Relaxed structures: Cd2Br3Cl3

Hydrostatic pressure was applied to Cd2Br3Cl3. The atoms and the lattice relaxed at each pressure.

Cd2Br3Cl3 (C2), at 0.5 GPa, relaxed in PBEsol (our DFT code) (doubtful):
{"group": "C2", "cell": {"a": 11.139, "b": 6.445, "c": 7.593, "beta": 118.63}, "sites": [["Br", "2b", 0, 0.739, 0.5], ["Br", "4c", 0.0998, 0.2481, 0.797], ["Cd", "4c", 0.1959, 0.9954, 0.1003], ["Cl", "2a", 0, 0.7562, 0], ["Cl", "4c", 0.2411, 0.7389, 0.6123]]}

Cd2Br3Cl3 (C2), at 0.5 GPa, relaxed in r2SCAN (our DFT code):
{"group": "C2", "cell": {"a": 11.176, "b": 6.558, "c": 7.512, "beta": 117.51}, "sites": [["Br", "2b", 0, 0.7397, 0.5], ["Br", "4c", 0.1029, 0.2458, 0.8023], ["Cd", "4c", 0.1972, 0.9948, 0.1086], ["Cl", "2a", 0, 0.7599, 0], ["Cl", "4c", 0.2388, 0.7397, 0.6029]]}

Cd2Br3Cl3 (C2), at 0.5 GPa, relaxed in optB88-vdW (CP2K):
{"group": "C2", "cell": {"a": 10.987, "b": 6.443, "c": 7.304, "beta": 115.38}, "sites": [["Br", "2b", 0, 0.7504, 0.5], ["Br", "4c", 0.0965, 0.2435, 0.7938], ["Cd", "4c", 0.1942, 0.9877, 0.1105], ["Cl", "2a", 0, 0.7346, 0], ["Cl", "4c", 0.2441, 0.7564, 0.6054]]}

Cd2Br3Cl3 (C2), at 1 GPa, relaxed in PBEsol (our DFT code) (doubtful):
{"group": "C2", "cell": {"a": 10.851, "b": 6.373, "c": 7.328, "beta": 116.72}, "sites": [["Br", "2b", 0, 0.744, 0.5], ["Br", "4c", 0.097, 0.2464, 0.7939], ["Cd", "4c", 0.1953, 0.993, 0.1043], ["Cl", "2a", 0, 0.7446, 0], ["Cl", "4c", 0.2435, 0.7463, 0.608]]}

Cd2Br3Cl3 (C2), at 1 GPa, relaxed in r2SCAN (our DFT code):
{"group": "C2", "cell": {"a": 10.935, "b": 6.472, "c": 7.333, "beta": 115.98}, "sites": [["Br", "2b", 0, 0.7445, 0.5], ["Br", "4c", 0.1002, 0.244, 0.8004], ["Cd", "4c", 0.1963, 0.9923, 0.1122], ["Cl", "2a", 0, 0.7485, 0], ["Cl", "4c", 0.2414, 0.7471, 0.6017]]}

Cd2Br3Cl3 (C2), at 1 GPa, relaxed in optB88-vdW (CP2K):
{"group": "C2", "cell": {"a": 10.846, "b": 6.389, "c": 7.186, "beta": 114.54}, "sites": [["Br", "2b", 0, 0.7525, 0.5], ["Br", "4c", 0.0948, 0.2427, 0.7919], ["Cd", "4c", 0.1936, 0.986, 0.1116], ["Cl", "2a", 0, 0.7277, 0], ["Cl", "4c", 0.2455, 0.7612, 0.6053]]}

Cd2Br3Cl3 (C2), at 1.5 GPa, relaxed in PBEsol (our DFT code) (doubtful):
{"group": "C2", "cell": {"a": 10.592, "b": 6.305, "c": 7.17, "beta": 114.63}, "sites": [["Br", "2b", 0, 0.7476, 0.5], ["Br", "4c", 0.0956, 0.2434, 0.7917], ["Cd", "4c", 0.1943, 0.9916, 0.1066], ["Cl", "2a", 0, 0.7352, 0], ["Cl", "4c", 0.2462, 0.7536, 0.6092]]}

Cd2Br3Cl3 (C2), at 1.5 GPa, relaxed in r2SCAN (our DFT code):
{"group": "C2", "cell": {"a": 10.836, "b": 6.403, "c": 7.2, "beta": 115.6}, "sites": [["Br", "2b", 0, 0.7485, 0.5], ["Br", "4c", 0.0982, 0.2434, 0.8004], ["Cd", "4c", 0.1957, 0.9891, 0.1172], ["Cl", "2a", 0, 0.74, 0], ["Cl", "4c", 0.242, 0.7533, 0.5977]]}

Cd2Br3Cl3 (C2), at 1.5 GPa, relaxed in optB88-vdW (CP2K):
{"group": "C2", "cell": {"a": 10.679, "b": 6.341, "c": 7.099, "beta": 113.25}, "sites": [["Br", "2b", 0, 0.754, 0.5], ["Br", "4c", 0.0942, 0.2409, 0.7903], ["Cd", "4c", 0.1927, 0.9853, 0.1123], ["Cl", "2a", 0, 0.7217, 0], ["Cl", "4c", 0.2475, 0.766, 0.6079]]}
